Relaxed structures: CdZn3O4

In strained CdZn3O4, one Zn atom in 12 (site 2 of 3) was replaced by Al, Ag or Sn. All runs used one cell of 32 atoms, in which the atoms and the lattice normal to the strained plane relaxed.

CdZn3O4 (Pm), under -1.5% of biaxial strain in the (001) plane (on the ordered crystal's own axes), relaxed in PBE:
{"group": "Pm", "cell": {"a": 5.37, "b": 3.305, "c": 5.954, "beta": 90.38}, "sites": [["Cd", "1b", 0.0003, 0.5, 0.3409], ["O", "1a", 0.374, 0, 0.8336], ["O", "1a", 0.8649, 0, 0.1372], ["O", "1b", 0.4148, 0.5, 0.3382], ["O", "1b", 0.8704, 0.5, 0.6871], ["Zn", "1a", 0.4987, 0, 0.1571], ["Zn", "1a", 0.9995, 0, 0.8338], ["Zn", "1b", 0.4985, 0.5, 0.6722]]}

Al substituting for Zn (site 2 of 3) in CdZn3O4 (Pm), under -1.5% of biaxial strain in the (001) plane (on the ordered crystal's own axes), 1 in 12, relaxed in PBE:
32
Lattice="0 -5.3275 -5.9377 0 5.4128 -5.9489 6.6107 -5.3702 0.0056" pbc="T T T"
Zn 3.297 -2.611 -10.945
O 1.631 -3.059 -9.881
O 4.95 -3.049 -9.86
Cd 4.97 -5.284 -9.844
Cd 1.64 0.086 -9.85
Zn 1.662 -2.661 -7.899
Zn 4.967 -2.632 -7.885
O 4.946 -6.042 -7.793
O 1.664 -0.672 -7.799
O 5.113 -0.571 -7.731
Zn 3.304 -5.316 -6.922
O 0 -3.513 -6.922
O 3.314 -3.306 -6.937
Zn 0 0.048 -6.94
Zn 3.306 0.054 -6.928
O 0 2.061 -6.935
O 0 4.752 -5.274
O 3.288 -6.052 -5.116
O 0 -0.725 -5.148
O 3.323 -0.682 -5.122
Zn 0 -2.676 -4.985
Zn 3.313 -2.653 -5.002
Zn 0 2.729 -5.023
Cd 4.964 -5.338 -3.932
O 1.66 -3.092 -3.916
O 4.98 -3.101 -3.937
Cd 1.646 0.032 -3.937
Zn 4.949 -2.704 -1.956
Zn 1.644 -2.675 -1.941
O 1.498 -0.614 -1.787
O 3.297 -3.349 -0.993
Al 0 -0.008 -0.98

Ag substituting for Zn (site 2 of 3) in CdZn3O4 (Pm), under -1.5% of biaxial strain in the (001) plane (on the ordered crystal's own axes), 1 in 12, spin-polarized, relaxed in PBE:
32
Lattice="0 -5.3312 -5.9766 0 5.4089 -5.9816 6.6107 -5.37 0.0025" pbc="T T T"
Zn 3.324 -2.607 -10.998
Cd 4.975 -5.315 -9.957
Cd 1.636 0.055 -9.96
O 1.669 -3.059 -9.919
O 4.972 -3.089 -9.929
O 5 -5.97 -7.878
Zn 4.932 -2.7 -7.941
Zn 1.65 -2.603 -7.922
O 4.665 -0.732 -7.889
O 1.611 -0.6 -7.881
O 0 -3.148 -6.971
O 0 2.058 -6.971
Zn 3.419 -5.291 -6.911
O 3.288 -3.308 -6.937
Zn 0 0.035 -6.947
Zn 3.192 0.079 -6.913
O 0 4.61 -5.171
O 3.339 -6.05 -5.128
O 0 -0.654 -5.117
O 3.272 -0.68 -5.13
Zn 0 -2.646 -5.049
Zn 3.286 -2.646 -5.019
Zn 0 2.666 -5.028
O 1.638 -3.128 -3.95
Cd 4.963 -5.312 -3.892
O 4.942 -3.098 -3.94
Cd 1.648 0.058 -3.894
Zn 1.679 -2.738 -1.962
Zn 4.96 -2.642 -1.943
O 1.946 -0.771 -1.91
Ag 0 -0.168 -1.286
O 3.323 -3.347 -0.958

Sn substituting for Zn (site 2 of 3) in CdZn3O4 (Pm), under -1.5% of biaxial strain in the (001) plane (on the ordered crystal's own axes), 1 in 12, relaxed in PBE:
32
Lattice="0 -5.3755 -6.056 0 5.3647 -5.9817 6.6107 -5.3701 -0.0372" pbc="T T T"
Zn 3.354 -2.694 -11.105
Cd 4.957 -5.446 -10.076
O 4.959 -3.222 -9.994
O 1.658 -3.041 -10.033
Cd 1.654 -0.076 -10.039
O 4.995 -6.037 -7.977
Zn 4.918 -2.834 -8.018
Zn 1.674 -2.648 -8.024
O 4.783 -0.844 -7.893
O 1.615 -0.667 -7.94
Zn 3.391 -5.387 -7.016
O 3.258 -3.391 -7.004
Zn 0 -0.033 -6.984
Zn 3.219 -0.017 -6.979
O 0 1.992 -6.993
O 0 -3.222 -6.937
O 0 4.685 -5.341
O 3.379 -6.087 -5.201
O 0 -0.693 -5.156
O 3.232 -0.716 -5.164
Zn 3.256 -2.689 -5.086
Zn 0 2.661 -5.087
Zn 0 -2.645 -4.973
Cd 4.975 -5.29 -3.966
O 1.652 -3.217 -3.975
O 4.952 -3.036 -4.014
Cd 1.636 0.08 -3.929
Zn 1.693 -2.828 -1.999
Zn 4.937 -2.643 -2.005
O 1.827 -0.838 -1.874
Sn 0 0.052 -1.276
O 3.353 -3.386 -0.985
